Crystal record: Sn2GeSe6 (P-3m1)

The starting structure is that of SnSe2 (P-3m1), with 1/3 of the Sn replaced by Ge in one ordered arrangement.

How was it computed?
VASP relaxed the cell in r2SCAN+rVV10, with PBE PAW potentials (Ge_d, Se, Sn_d), a 500 eV cutoff, Gaussian smearing of 0.1 eV. That geometry also served for the hybrid HSE06 (VASP) and TPSS (VASP). A copy was also relaxed with rev-vdW-DF2 (VASP).

Computing times, on virtual CPUs of a shared AMD EPYC server
Method | k-points | One run
r2SCAN+rVV10 (VASP) | 8×8×2 | 3.6 min on 4 CPUs
rev-vdW-DF2 (VASP) | 8×8×2 | 3.8 min on 1 CPU
TPSS (VASP) | 8×8×2 | 8.1 min on 1 CPU
HSE06 (VASP) | 4×4×1 | 7 min on 4 CPUs
sX-LDA (VASP) | 4×4×1 | 14 min on 4 CPUs
One run is the wall time to compute the 9-atom cell from scratch, at fixed geometry with those k-points, plus any analysis of its bands, orbitals and charges, which differs between methods.

Where are the atoms?
The crystal is trigonal (P-3m1). Its primitive cell in extended XYZ format, in Å:
9
Lattice="3.7565 0 0 -1.8782 3.2532 0 0 0 18.5818" pbc="T T T"
Ge 0 0 0
Se 1.878 1.084 17.129
Se 0 2.169 14.062
Se 1.878 1.084 4.52
Se 0 2.169 1.453
Se 1.878 1.084 10.859
Se 0 2.169 7.723
Sn 0 0 12.46
Sn 0 0 6.121

Sn has 6 Se at 2.70 Å; Ge has 6 Se at 2.61 Å.

What does the calculation predict?
Property | Method and value
Band gap (eV) | r2SCAN+rVV10 gives 0.31, HSE06 gives 0.73, rev-vdW-DF2 gives 0.00, TPSS gives 0.15
Formation energy (eV/atom) | r2SCAN+rVV10 gives −0.331, rev-vdW-DF2 gives −0.252
Volume per atom (Å³) | r2SCAN+rVV10 gives 25.23, rev-vdW-DF2 gives 25.00
Harmonic-mean electron mass (m_e) | r2SCAN+rVV10 gives 0.363
Harmonic-mean hole mass (m_e) | r2SCAN+rVV10 gives 1.10
Highest TO phonon at Γ (cm⁻¹) | rev-vdW-DF2 gives 257

In r2SCAN+rVV10 the valence edge is mainly Se p; the conduction edge is mainly Se p and Ge s. LDA in the program GPAW disagrees on the volume per atom, giving 23.15 Å³.

What is known of its stability?
At 0 K, rev-vdW-DF2 finds no imaginary vibration at the zone centre.